K5PtCuO2 (P4/mmm)

This crystal was modelled from K5PtAuO2 (P4/mmm) by replacing Au by Cu.

The geometry is from r2SCAN (VASP, 520 eV cutoff) under symmetry constraints. Single-point runs followed with the hybrid HSE06 (VASP). Values from PBEsol (VASP) and the machine-learned potential MACE-MPA-0 follow a separate relaxation.

Computing times, on virtual CPUs of a shared AMD EPYC server
Method | k-points | One run
r2SCAN (VASP) | 6×6×3 | 5.1 min on 4 CPUs
PBEsol (VASP) | 6×6×3 | 3.5 min on 1 CPU
HSE06 (VASP) | 6×6×4 | 28 min on 16 CPUs
sX-LDA (VASP) | 3×3×2 | 9.7 min on 12 CPUs
MACE-MPA-0 | n/a | under 1 s on 1 CPU
One run is the wall time to compute the 9-atom cell from scratch, at fixed geometry with those k-points, plus any analysis of its bands, orbitals and charges, which differs between methods. HSE06 (VASP) takes its exact exchange from every second k-point along each axis.

Spin-orbit coupling is left out of the properties listed below, though the crystal holds Pt. The density of states is a broadened average over interpolated bands, and can be 20% or more from the value at the Fermi level itself.

The crystal is tetragonal, P4/mmm (No. 123), with a = 5.307 Å, c = 9.173 Å. Its sites are O 2g (0, 0, 0.276); K 1a (0, 0, 0), 4i (0, 1/2, 0.292); Pt 1b (0, 0, 1/2); Cu 1c (1/2, 1/2, 0).

Band gap (eV): r2SCAN gives 0.12, HSE06 gives 0.78, PBEsol gives 0.00
Formation energy (eV/atom): r2SCAN gives −0.660, PBEsol gives −0.554, MACE-MPA-0 gives −0.665
Volume per atom (Å³): r2SCAN gives 28.71, PBEsol gives 28.28, MACE-MPA-0 gives 30.30
Bulk modulus (GPa): r2SCAN gives 24, PBEsol gives 23, MACE-MPA-0 gives 19
Density of states at E_F (states/eV per atom): PBEsol gives 0.98
Shear modulus (GPa): r2SCAN gives 13, PBEsol gives 12, MACE-MPA-0 gives 11
Debye temperature from elasticity (K): r2SCAN gives 221, PBEsol gives 214, MACE-MPA-0 gives 205

At 0 K, MACE-MPA-0 finds no imaginary vibration in a supercell of 36 atoms.